Relaxed structures: RuCo6

The amount of Ni in RuCo6 was varied, by putting it in place of one Ru atom in cells of 49 and 28 atoms. In each cell the atoms and the lattice relaxed.

RuCo6 (R-3m), spin-polarized, relaxed in r2SCAN (doubtful):
{"group": "R-3m", "cell": {"a": 2.541, "c": 43.047}, "sites": [["Co", "6c", 0, 0, 0.0699], ["Co", "6c", 0, 0, 0.2169], ["Co", "6c", 0, 0, 0.3566], ["Ru", "3b", 0, 0, 0.5]]}

Ni substituting for Ru in RuCo6 (R-3m), 14.3% Ni, spin-polarized, relaxed in PBEsol:
{"group": "R-3", "cell": {"a": 6.603, "c": 42.262}, "sites": [["Co", "6c", 0, 0, 0.0704], ["Co", "6c", 0, 0, 0.2163], ["Co", "6c", 0, 0, 0.3567], ["Co", "18f", 0.0465, 0.2377, 0.7372], ["Co", "18f", 0.0467, 0.2353, 0.4502], ["Co", "18f", 0.0474, 0.2382, 0.5964], ["Co", "18f", 0.0475, 0.238, 0.0234], ["Co", "18f", 0.0477, 0.238, 0.31], ["Co", "18f", 0.048, 0.2387, 0.8832], ["Ni", "3b", 0, 0, 0.5], ["Ru", "18f", 0.0519, 0.2425, 0.1665]]}

Ni substituting for Ru in RuCo6 (R-3m), 14.3% Ni, spin-polarized, relaxed in r2SCAN (doubtful):
{"group": "R-3", "cell": {"a": 6.69, "c": 43.05}, "sites": [["Co", "6c", 0, 0, 0.0701], ["Co", "6c", 0, 0, 0.2167], ["Co", "6c", 0, 0, 0.3567], ["Co", "18f", 0.0467, 0.2381, 0.7369], ["Co", "18f", 0.047, 0.2358, 0.4503], ["Co", "18f", 0.0471, 0.2378, 0.8835], ["Co", "18f", 0.0476, 0.2385, 0.5966], ["Co", "18f", 0.0477, 0.2382, 0.0234], ["Co", "18f", 0.0477, 0.2383, 0.31], ["Ni", "3b", 0, 0, 0.5], ["Ru", "18f", 0.0503, 0.2416, 0.1666]]}

Ni substituting for Ru in RuCo6 (R-3m), 25% Ni, spin-polarized, relaxed in PBEsol:
{"group": "R-3m", "cell": {"a": 4.975, "c": 42.337}, "sites": [["Co", "6c", 0, 0, 0.1434], ["Co", "6c", 0, 0, 0.2834], ["Co", "6c", 0, 0, 0.4292], ["Co", "18h", 0, 0.5, 0.4296], ["Co", "18h", 0.0002, 0.5001, 0.1432], ["Co", "18h", 0.0029, 0.5015, 0.7163], ["Ni", "3a", 0, 0, 0], ["Ru", "9e", 0, 0.5, 0]]}

Ni substituting for Ru in RuCo6 (R-3m), 25% Ni, spin-polarized, relaxed in r2SCAN:
{"group": "R-3m", "cell": {"a": 5.036, "c": 43.031}, "sites": [["Co", "6c", 0, 0, 0.1435], ["Co", "6c", 0, 0, 0.2833], ["Co", "6c", 0, 0, 0.4294], ["Co", "18h", 0.0004, 0.5002, 0.1432], ["Co", "18h", 0.0007, 0.5003, 0.4297], ["Co", "18h", 0.004, 0.502, 0.7163], ["Ni", "3a", 0, 0, 0], ["Ru", "9e", 0, 0.5, 0]]}
